Tetragonal ZrScCu from first principles

ZrScCu was derived from ZrTiCu (P4/nmm) by replacing Ti by Sc.

Method
The geometry is from r2SCAN (VASP, 500 eV cutoff) under symmetry constraints. Values from PBEsol (VASP) and the machine-learned potential SevenNet-l3i5 follow a separate relaxation.

Computing times, on virtual CPUs of a shared Intel Xeon server
Method | k-points | One run
r2SCAN (VASP) | 12×12×3 | not given
r2SCAN (GPAW) | 12×12×3 | 4 min on 6 CPUs
PBEsol (VASP) | 12×12×3 | not given
MS-PBEl (VASP) | 12×12×3 | not given
SevenNet-l3i5 | n/a | under 1 s on 1 CPU
One run is the wall time to compute the 6-atom cell from scratch, at fixed geometry with those k-points, plus any analysis of its bands, orbitals and charges, which differs between methods.

The density of states is a broadened average over interpolated bands, and can be 20% or more from the value at the Fermi level itself.

Structure
The crystal is tetragonal (P4/nmm). Its primitive cell in JSON:
{"lattice_angstrom": [[3.1911, 0.0, 0.0], [0.0, 3.1911, 0.0], [0.0, 0.0, 11.5433]], "species": ["Sc", "Sc", "Cu", "Cu", "Zr", "Zr"], "fractional": [[0.5, 0.0, 0.3907], [0.0, 0.5, 0.6093], [0.5, 0.0, 0.7529], [0.0, 0.5, 0.2471], [0.5, 0.0, 0.0938], [0.0, 0.5, 0.9062]]}

Properties
Property | r2SCAN | PBEsol | SevenNet-l3i5
Formation energy (eV/atom) | −0.129 | −0.124 | −0.169
Volume per atom (Å³) | 19.59 | 18.91 | 19.53
Bulk modulus (GPa) | n/a | n/a | 79
Density of states at E_F (states/eV per atom) | 1.11 | 1.20 | n/a

It has no band gap in r2SCAN, and the states at the Fermi level are mainly Sc d and Zr d.

Stability
At 0 K, SevenNet-l3i5 finds no imaginary vibration in a supercell of 24 atoms.